Monoclinic RuNi2Cu2 from first principles

The starting structure is that of Ni (Fm-3m), with 2/5 of the Ni replaced by Cu and 1/5 of the Ni replaced by Ru in one ordered arrangement.

PBEsol: plane-wave DFT (VASP), gave the structure
SevenNet-l3i5: machine-learned potential, relaxed for itself

Computing times, on virtual CPUs of a shared server
Method | k-points | One run
PBEsol (VASP) | 13×13×10 | 3.2 min on 8 CPUs
SevenNet-l3i5 | n/a | under 1 s on 1 CPU
One run is the wall time to compute the 5-atom cell from scratch, at fixed geometry with those k-points, plus any analysis of its bands, orbitals and charges, which differs between methods.

The density of states is a broadened average over interpolated bands, and can be 20% or more from the value at the Fermi level itself. Bulk RuNi2Cu2 was computed with parallel spins. At its relaxed geometry under PBEsol, one antiparallel start ends within 15 meV per magnetic atom, so the true order is left open.

Monoclinic, C2/m (No. 12), with a = 7.950 Å, b = 3.547 Å, c = 5.660 Å, β = 134.1°
Ni 4i (0.104, 0, 0.308)
Cu 4i (0.695, 0, 0.096)
Ru 2d (0, 1/2, 1/2)

At 0 K, SevenNet-l3i5 finds no imaginary vibration in a supercell of 40 atoms. In PBEsol it is unstable against its elements.

Property | Method and value
Formation energy (eV/atom) | PBEsol gives 0.168, SevenNet-l3i5 gives 0.149
Spin moment per atom (μB) | PBEsol gives 0.37
Volume per atom (Å³) | PBEsol gives 11.47, SevenNet-l3i5 gives 11.74
Bulk modulus (GPa) | SevenNet-l3i5 gives 198
Density of states at E_F (states/eV per atom) | PBEsol gives 1.14

It has no band gap in PBEsol, and the states at the Fermi level are mainly Ni d and Ru d.